Relaxed structures: Zr3Pd2In

Films of Zr3Pd2In with (110) faces were cut to different thicknesses. Each has the bulk's composition, and bare surfaces. Indices refer to the conventional cell of the ordered crystal (P4/mmm). The in-plane lattice was held at the bulk's, and all atoms relaxed.

Zr3Pd2In (P4/mmm), relaxed in PBEsol:
{"group": "P4/mmm", "cell": {"a": 3.129, "c": 11.67}, "sites": [["In", "1d", 0.5, 0.5, 0.5], ["Pd", "2h", 0.5, 0.5, 0.1533], ["Zr", "1a", 0, 0, 0], ["Zr", "2g", 0, 0, 0.3125]]}

Zr3Pd2In (P4/mmm), relaxed in r2SCAN+rVV10:
{"group": "P4/mmm", "cell": {"a": 3.174, "c": 11.586}, "sites": [["In", "1d", 0.5, 0.5, 0.5], ["Pd", "2h", 0.5, 0.5, 0.148], ["Zr", "1a", 0, 0, 0], ["Zr", "2g", 0, 0, 0.312]]}

The (110) surface of Zr3Pd2In (P4/mmm), 4.4 Å film, relaxed in r2SCAN:
12
Lattice="11.6007 0 0 0 4.5131 0 0 0 15.2125" pbc="T T F"
In 5.8 0 6.437
Zr 0 2.257 6.363
Zr 3.607 2.257 6.545
Zr 7.994 2.257 6.545
Pd 1.648 0 6.757
Pd 9.953 0 6.757
Pd 1.648 2.257 8.456
Pd 9.953 2.257 8.456
Zr 3.607 0 8.667
Zr 7.994 0 8.667
Zr 0 0 8.85
In 5.8 2.257 8.775

The (110) surface of Zr3Pd2In (P4/mmm), 4.4 Å film, relaxed in PBEsol:
12
Lattice="11.6704 0 0 0 4.4251 0 0 0 15.2125" pbc="T T F"
Zr 0 2.213 6.353
In 5.835 0 6.47
Zr 3.614 2.213 6.555
Zr 8.057 2.213 6.555
Pd 1.643 0 6.766
Pd 10.028 0 6.766
Pd 1.643 2.213 8.447
Pd 10.028 2.213 8.447
Zr 3.614 0 8.657
Zr 8.057 0 8.657
In 5.835 2.213 8.743
Zr 0 0 8.86

The (110) surface of Zr3Pd2In (P4/mmm), 4.4 Å film, relaxed in r2SCAN+rVV10:
12
Lattice="11.5815 0 0 0 4.4896 0 0 0 15.2125" pbc="T T F"
In 5.791 0 6.445
Zr 0 2.245 6.354
Zr 3.597 2.245 6.537
Zr 7.984 2.245 6.537
Pd 1.643 0 6.759
Pd 9.939 0 6.759
Pd 1.643 2.245 8.454
Pd 9.939 2.245 8.454
Zr 3.597 0 8.676
Zr 7.984 0 8.676
In 5.791 2.245 8.768
Zr 0 0 8.859

The (110) surface of Zr3Pd2In (P4/mmm), 6.6 Å film, relaxed in r2SCAN:
18
Lattice="11.6007 0 0 0 4.5131 0 0 0 17.425" pbc="T T F"
Zr 0 2.257 6.241
In 5.8 0 6.402
Pd 1.677 0 6.646
Pd 9.924 0 6.646
Zr 3.48 2.257 6.636
Zr 8.121 2.257 6.636
Zr 0 0 8.713
Zr 3.659 0 8.713
Zr 7.941 0 8.713
Pd 1.501 2.257 8.713
In 5.8 2.257 8.713
Pd 10.1 2.257 8.713
Pd 1.677 0 10.779
Pd 9.924 0 10.779
Zr 3.48 2.257 10.789
Zr 8.121 2.257 10.789
In 5.8 0 11.023
Zr 0 2.257 11.184

The (110) surface of Zr3Pd2In (P4/mmm), 6.6 Å film, relaxed in PBEsol:
18
Lattice="11.6704 0 0 0 4.4251 0 0 0 17.425" pbc="T T F"
Zr 0 2.213 6.256
In 5.835 0 6.451
Pd 1.684 0 6.674
Pd 9.987 0 6.674
Zr 3.486 2.213 6.673
Zr 8.184 2.213 6.673
Zr 0 0 8.713
Zr 3.68 0 8.713
Zr 7.991 0 8.713
Pd 1.524 2.213 8.713
In 5.835 2.213 8.713
Pd 10.146 2.213 8.713
Pd 1.684 0 10.751
Pd 9.987 0 10.751
Zr 3.486 2.213 10.752
Zr 8.184 2.213 10.752
In 5.835 0 10.974
Zr 0 2.213 11.169

The (110) surface of Zr3Pd2In (P4/mmm), 6.6 Å film, relaxed in r2SCAN+rVV10:
18
Lattice="11.5815 0 0 0 4.4896 0 0 0 17.425" pbc="T T F"
Zr 0 2.245 6.24
In 5.791 0 6.409
Zr 3.479 2.245 6.626
Zr 8.103 2.245 6.626
Pd 1.677 0 6.654
Pd 9.904 0 6.654
Zr 0 0 8.713
Zr 3.655 0 8.713
Zr 7.927 0 8.713
Pd 1.502 2.245 8.713
In 5.791 2.245 8.713
Pd 10.079 2.245 8.713
Pd 1.677 0 10.771
Pd 9.904 0 10.771
Zr 3.479 2.245 10.799
Zr 8.103 2.245 10.799
In 5.791 0 11.016
Zr 0 2.245 11.185

The (110) surface of Zr3Pd2In (P4/mmm), 8.9 Å film, relaxed in r2SCAN:
24
Lattice="11.6007 0 0 0 4.5131 0 0 0 19.6375" pbc="T T F"
Zr 0 2.257 6.119
Pd 1.695 0 6.545
In 5.8 0 6.453
Pd 9.906 0 6.545
Zr 3.5 2.257 6.573
Zr 8.101 2.257 6.573
Pd 1.487 2.257 8.421
Pd 10.113 2.257 8.421
Zr 0 0 8.657
In 5.8 2.257 8.651
Zr 3.603 0 8.755
Zr 7.998 0 8.755
Zr 3.603 2.257 10.883
Zr 7.998 2.257 10.883
In 5.8 0 10.986
Zr 0 2.257 10.98
Pd 1.487 0 11.217
Pd 10.113 0 11.217
Zr 3.5 0 13.064
Zr 8.101 0 13.064
Pd 1.695 2.257 13.093
Pd 9.906 2.257 13.093
In 5.8 2.257 13.185
Zr 0 0 13.518

The (110) surface of Zr3Pd2In (P4/mmm), 8.9 Å film, relaxed in PBEsol:
24
Lattice="11.6704 0 0 0 4.4251 0 0 0 19.6375" pbc="T T F"
Zr 0 2.213 6.187
In 5.835 0 6.498
Pd 1.705 0 6.607
Pd 9.966 0 6.607
Zr 3.515 2.213 6.628
Zr 8.156 2.213 6.628
Pd 1.52 2.213 8.511
Pd 10.15 2.213 8.511
Zr 0 0 8.666
In 5.835 2.213 8.662
Zr 3.626 0 8.778
Zr 8.045 0 8.778
Zr 3.626 2.213 10.859
Zr 8.045 2.213 10.859
In 5.835 0 10.976
Zr 0 2.213 10.972
Pd 1.52 0 11.127
Pd 10.15 0 11.127
Zr 3.515 0 13.01
Zr 8.156 0 13.01
Pd 1.705 2.213 13.031
Pd 9.966 2.213 13.031
In 5.835 2.213 13.139
Zr 0 0 13.451

The (110) surface of Zr3Pd2In (P4/mmm), 8.9 Å film, relaxed in r2SCAN+rVV10:
24
Lattice="11.5815 0 0 0 4.4896 0 0 0 19.6375" pbc="T T F"
Zr 0 2.245 6.126
In 5.791 0 6.465
Pd 1.692 0 6.558
Pd 9.89 0 6.558
Zr 3.495 2.245 6.572
Zr 8.087 2.245 6.572
Pd 1.491 2.245 8.436
Pd 10.09 2.245 8.436
Zr 0 0 8.663
In 5.791 2.245 8.655
Zr 3.597 0 8.759
Zr 7.985 0 8.759
Zr 3.597 2.245 10.879
Zr 7.985 2.245 10.879
In 5.791 0 10.983
Zr 0 2.245 10.975
Pd 1.491 0 11.201
Pd 10.09 0 11.201
Zr 3.495 0 13.066
Zr 8.087 0 13.066
Pd 1.692 2.245 13.08
Pd 9.89 2.245 13.08
In 5.791 2.245 13.173
Zr 0 0 13.511
